Relaxed structures: NaAgC2N2

In NaAgC2N2, one Ag atom in 4 was replaced by Cd, Au or Hg. All runs used one cell of 24 atoms, in which the atoms and the lattice relaxed.

NaAgC2N2 (R-3m), relaxed in r2SCAN:
{"group": "R-3m", "cell": {"a": 3.62, "c": 27.308}, "sites": [["Ag", "3b", 0, 0, 0.5], ["C", "6c", 0, 0, 0.4255], ["N", "6c", 0, 0, 0.383], ["Na", "3a", 0, 0, 0]]}

NaAgC2N2 (R-3m), relaxed in r2SCAN+D3(BJ):
{"group": "R-3m", "cell": {"a": 3.545, "c": 27.379}, "sites": [["Ag", "3b", 0, 0, 0.5], ["C", "6c", 0, 0, 0.4258], ["N", "6c", 0, 0, 0.3834], ["Na", "3a", 0, 0, 0]]}

Cd substituting for Ag in NaAgC2N2 (R-3m), 1 in 4, spin-polarized, relaxed in r2SCAN:
{"group": "R-3m", "cell": {"a": 7.105, "c": 27.504}, "sites": [["Ag", "9e", 0, 0.5, 0], ["C", "6c", 0, 0, 0.0747], ["C", "18h", 0.0002, 0.5001, 0.9262], ["Cd", "3a", 0, 0, 0], ["N", "6c", 0, 0, 0.1169], ["N", "18h", 0.0006, 0.5003, 0.884], ["Na", "3b", 0, 0, 0.5], ["Na", "9d", 0, 0.5, 0.5]]}

Cd substituting for Ag in NaAgC2N2 (R-3m), 1 in 4, spin-polarized, relaxed in PBEsol:
{"group": "R-3m", "cell": {"a": 7.056, "c": 27.477}, "sites": [["Ag", "9e", 0, 0.5, 0], ["C", "6c", 0, 0, 0.0741], ["C", "18h", 0.0002, 0.5001, 0.927], ["Cd", "3a", 0, 0, 0], ["N", "6c", 0, 0, 0.1165], ["N", "18h", 0.0007, 0.5004, 0.8845], ["Na", "3b", 0, 0, 0.5], ["Na", "9d", 0, 0.5, 0.5]]}

Cd substituting for Ag in NaAgC2N2 (R-3m), 1 in 4, spin-polarized, relaxed in r2SCAN+D3(BJ):
{"group": "R-3m", "cell": {"a": 6.973, "c": 27.552}, "sites": [["Ag", "9d", 0, 0.5, 0.5], ["C", "6c", 0, 0, 0.4255], ["C", "18h", 0.0001, 0.5001, 0.4265], ["Cd", "3b", 0, 0, 0.5], ["N", "6c", 0, 0, 0.3835], ["N", "18h", 0.0005, 0.5003, 0.3843], ["Na", "3a", 0, 0, 0], ["Na", "9e", 0, 0.5, 0]]}

Au substituting for Ag in NaAgC2N2 (R-3m), 1 in 4, relaxed in r2SCAN:
{"group": "R-3m", "cell": {"a": 7.218, "c": 27.256}, "sites": [["Ag", "9d", 0, 0.5, 0.5], ["Au", "3b", 0, 0, 0.5], ["C", "6c", 0, 0, 0.4275], ["C", "18h", 0.0003, 0.5002, 0.4253], ["N", "6c", 0, 0, 0.3849], ["N", "18h", 0.0011, 0.5006, 0.3827], ["Na", "3a", 0, 0, 0], ["Na", "9e", 0, 0.5, 0]]}

Au substituting for Ag in NaAgC2N2 (R-3m), 1 in 4, relaxed in PBEsol:
{"group": "R-3m", "cell": {"a": 7.213, "c": 27.176}, "sites": [["Ag", "9d", 0, 0.5, 0.5], ["Au", "3b", 0, 0, 0.5], ["C", "6c", 0, 0, 0.4278], ["C", "18h", 0.0003, 0.5002, 0.426], ["N", "6c", 0, 0, 0.3848], ["N", "18h", 0.0009, 0.5005, 0.3831], ["Na", "3a", 0, 0, 0], ["Na", "9e", 0, 0.5, 0]]}

Au substituting for Ag in NaAgC2N2 (R-3m), 1 in 4, relaxed in r2SCAN+D3(BJ):
{"group": "R-3m", "cell": {"a": 7.07, "c": 27.326}, "sites": [["Ag", "9d", 0, 0.5, 0.5], ["Au", "3b", 0, 0, 0.5], ["C", "6c", 0, 0, 0.4278], ["C", "18h", 0.0003, 0.5001, 0.4256], ["N", "6c", 0, 0, 0.3853], ["N", "18h", 0.001, 0.5005, 0.3832], ["Na", "3a", 0, 0, 0], ["Na", "9e", 0, 0.5, 0]]}

Hg substituting for Ag in NaAgC2N2 (R-3m), 1 in 4, spin-polarized, relaxed in r2SCAN (doubtful):
{"group": "R-3m", "cell": {"a": 7.119, "c": 27.424}, "sites": [["Ag", "9d", 0, 0.5, 0.5], ["C", "6c", 0, 0, 0.4272], ["C", "18h", 0.0004, 0.5002, 0.4259], ["Hg", "3b", 0, 0, 0.5], ["N", "6c", 0, 0, 0.3848], ["N", "18h", 0.0013, 0.5007, 0.3835], ["Na", "3a", 0, 0, 0], ["Na", "9e", 0, 0.5, 0]]}

Hg substituting for Ag in NaAgC2N2 (R-3m), 1 in 4, spin-polarized, relaxed in PBEsol:
{"group": "R-3m", "cell": {"a": 7.063, "c": 27.406}, "sites": [["Ag", "9d", 0, 0.5, 0.5], ["C", "6c", 0, 0, 0.4275], ["C", "18h", 0.0005, 0.5002, 0.4268], ["Hg", "3b", 0, 0, 0.5], ["N", "6c", 0, 0, 0.3849], ["N", "18h", 0.0015, 0.5007, 0.3841], ["Na", "3a", 0, 0, 0], ["Na", "9e", 0, 0.5, 0]]}

Hg substituting for Ag in NaAgC2N2 (R-3m), 1 in 4, spin-polarized, relaxed in r2SCAN+D3(BJ):
{"group": "R-3m", "cell": {"a": 6.98, "c": 27.478}, "sites": [["Ag", "9e", 0, 0.5, 0], ["C", "6c", 0, 0, 0.0726], ["C", "18h", 0.0003, 0.5002, 0.9262], ["Hg", "3a", 0, 0, 0], ["N", "6c", 0, 0, 0.1149], ["N", "18h", 0.0013, 0.5007, 0.8839], ["Na", "3b", 0, 0, 0.5], ["Na", "9d", 0, 0.5, 0.5]]}
